Relaxed structures: NiSb

The crystal structure of NiSb was changed from P63/mmc to zinc blende or rocksalt. The composition was held, and the atoms and the lattice relaxed within each structure's symmetry.

NiSb (P63/mmc), relaxed in PW91 (GPAW):
{"group": "P6_3/mmc", "cell": {"a": 3.965, "c": 5.168}, "sites": [["Ni", "2a", 0, 0, 0], ["Sb", "2c", "1/3", "2/3", 0.25]]}

NiSb (F-43m), unstable to distortion according to a learned potential, relaxed in PBEsol (VASP):
{"group": "F-43m", "cell": {"a": 5.619}, "sites": [["Ni", "4a", 0, 0, 0], ["Sb", "4d", 0.25, 0.25, 0.75]]}

NiSb (F-43m), unstable to distortion according to a learned potential, relaxed in PW91 (GPAW):
{"group": "F-43m", "cell": {"a": 5.696}, "sites": [["Ni", "4a", 0, 0, 0], ["Sb", "4d", 0.25, 0.25, 0.75]]}

NiSb (F-43m), unstable to distortion according to a learned potential, relaxed in LDA (CP2K):
{"group": "F-43m", "cell": {"a": 5.581}, "sites": [["Ni", "4a", 0, 0, 0], ["Sb", "4d", 0.25, 0.25, 0.75]]}

NiSb (Fm-3m), unstable to distortion according to a learned potential, relaxed in PBEsol (VASP):
{"group": "Fm-3m", "cell": {"a": 5.181}, "sites": [["Ni", "4a", 0, 0, 0], ["Sb", "4b", 0, 0, 0.5]]}

NiSb (Fm-3m), unstable to distortion according to a learned potential, relaxed in PW91 (GPAW):
{"group": "Fm-3m", "cell": {"a": 5.258}, "sites": [["Ni", "4a", 0, 0, 0], ["Sb", "4b", 0, 0, 0.5]]}

NiSb (Fm-3m), unstable to distortion according to a learned potential, relaxed in LDA (CP2K):
{"group": "Fm-3m", "cell": {"a": 5.154}, "sites": [["Ni", "4a", 0, 0, 0], ["Sb", "4b", 0, 0, 0.5]]}
